Relaxed structures: Ti3ZnAl

Films of Ti3ZnAl were cut with (001), (010) or (110) faces. Each has the bulk's composition, and bare surfaces. Indices refer to the conventional cell of the ordered crystal (C2/c). On the tetragonal axes of the simpler crystal in which Al and Zn aren't told apart, (001) is of the type {110}, (010) is of the type {001} and (110) is of the type {112}. The in-plane lattice was held at the bulk's, and all atoms relaxed.

Ti3ZnAl (Cmcm), relaxed in PBEsol:
{"group": "Cmcm", "cell": {"a": 3.9, "b": 20.545, "c": 3.893}, "sites": [["Al", "4c", 0, 0.3479, 0.25], ["Ti", "4c", 0, 0.0504, 0.75], ["Ti", "4c", 0, 0.2503, 0.75], ["Ti", "4c", 0, 0.449, 0.75], ["Zn", "4c", 0, 0.1522, 0.25]]}

The (001) surface of Ti3ZnAl (Cmcm), 7.8 Å film, relaxed in r2SCAN:
20
Lattice="3.9535 0 0 -1.9768 10.2311 0 0 0 18.8402" pbc="T T F"
Ti 1.99 1.106 6.537
Ti 1.99 5.119 6.511
Al 0.014 7.123 6.492
Ti 1.99 9.146 6.547
Zn 0.014 3.119 6.601
Ti 0.014 1.028 8.402
Al 1.99 3.115 8.41
Zn 1.99 7.123 8.427
Ti 0.014 9.192 8.404
Ti 0.014 5.137 8.455
Ti 1.99 1.039 10.436
Zn 0.014 3.108 10.413
Ti 1.99 5.094 10.386
Al 0.014 7.116 10.43
Ti 1.99 9.203 10.439
Zn 1.99 7.112 12.239
Ti 0.014 1.085 12.293
Al 1.99 3.108 12.348
Ti 0.014 5.112 12.329
Ti 0.014 9.125 12.303

The (001) surface of Ti3ZnAl (Cmcm), 7.8 Å film, relaxed in PBEsol:
20
Lattice="3.8993 0 0 -1.9497 10.2784 0 0 0 18.8402" pbc="T T F"
Ti 1.963 5.129 6.547
Al 0.013 7.159 6.538
Ti 1.963 1.106 6.578
Zn 0.013 3.128 6.626
Ti 1.963 9.212 6.591
Ti 0.013 1.033 8.421
Al 1.963 3.125 8.436
Zn 1.963 7.154 8.433
Ti 0.013 9.244 8.417
Ti 0.013 5.149 8.463
Ti 1.963 1.035 10.423
Zn 0.013 3.124 10.407
Ti 1.963 5.129 10.377
Al 0.013 7.153 10.405
Ti 1.963 9.246 10.419
Ti 0.013 1.066 12.249
Zn 1.963 7.15 12.215
Al 1.963 3.119 12.302
Ti 0.013 5.149 12.293
Ti 0.013 9.172 12.262

The (010) surface of Ti3ZnAl (Cmcm), 10.3 Å film, relaxed in r2SCAN:
10
Lattice="3.9488 0.0065 0 -0.0071 3.9535 0 0 0 21.2201" pbc="T T F"
Ti 2.962 0.005 6.697
Ti 0.984 1.978 6.696
Zn 0.987 0.002 8.623
Al 2.958 1.982 8.615
Ti 2.962 0.005 10.61
Ti 0.984 1.978 10.61
Al 0.987 0.002 12.605
Zn 2.958 1.982 12.597
Ti 2.962 0.005 14.524
Ti 0.984 1.978 14.524

The (010) surface of Ti3ZnAl (Cmcm), 10.3 Å film, relaxed in PBEsol:
10
Lattice="3.8923 0.0067 0 -0.0067 3.8993 0 0 0 21.2201" pbc="T T F"
Ti 2.919 0.005 6.688
Ti 0.97 1.951 6.687
Zn 0.973 0.002 8.621
Al 2.916 1.955 8.615
Ti 2.919 0.005 10.61
Ti 0.97 1.951 10.61
Al 0.973 0.002 12.605
Zn 2.916 1.955 12.599
Ti 2.919 0.005 14.533
Ti 0.97 1.951 14.532

The (110) surface of Ti3ZnAl (Cmcm), 7.6 Å film, relaxed in r2SCAN:
20
Lattice="3.9488 0.0013 0 -0.0033 10.4202 0 0 0 20.2543" pbc="T T F"
Ti 1.007 0.796 6.56
Al 2.98 2.715 6.954
Ti 1.005 4.712 7.334
Zn 2.979 6.665 7.758
Ti 1.004 8.663 7.931
Ti 2.981 0.193 8.302
Zn 1.006 2.333 8.762
Ti 2.98 4.372 9.209
Al 1.005 6.319 9.58
Ti 2.979 8.337 10.01
Ti 1.004 10.352 10.244
Al 2.981 1.949 10.674
Ti 1.006 3.896 11.046
Zn 2.979 5.936 11.492
Ti 1.004 8.075 11.953
Ti 2.978 10.026 12.324
Zn 1.006 1.603 12.496
Ti 2.98 3.557 12.92
Al 1.005 5.554 13.3
Ti 2.979 7.473 13.694

The (110) surface of Ti3ZnAl (Cmcm), 7.6 Å film, relaxed in PBEsol:
20
Lattice="3.8923 0.0013 0 -0.0032 10.4616 0 0 0 20.2543" pbc="T T F"
Ti 0.992 0.776 6.609
Al 2.938 2.707 6.982
Ti 0.991 4.714 7.357
Zn 2.937 6.678 7.76
Ti 0.99 8.698 7.962
Ti 2.939 0.199 8.338
Zn 0.992 2.333 8.786
Ti 2.937 4.377 9.213
Al 0.991 6.34 9.577
Ti 2.936 8.372 9.998
Ti 0.989 10.391 10.256
Al 2.938 1.961 10.677
Ti 0.991 3.925 11.041
Zn 2.937 5.968 11.468
Ti 0.99 8.103 11.916
Ti 2.936 10.065 12.292
Zn 0.992 1.623 12.494
Ti 2.938 3.587 12.897
Al 0.991 5.594 13.272
Ti 2.936 7.526 13.645
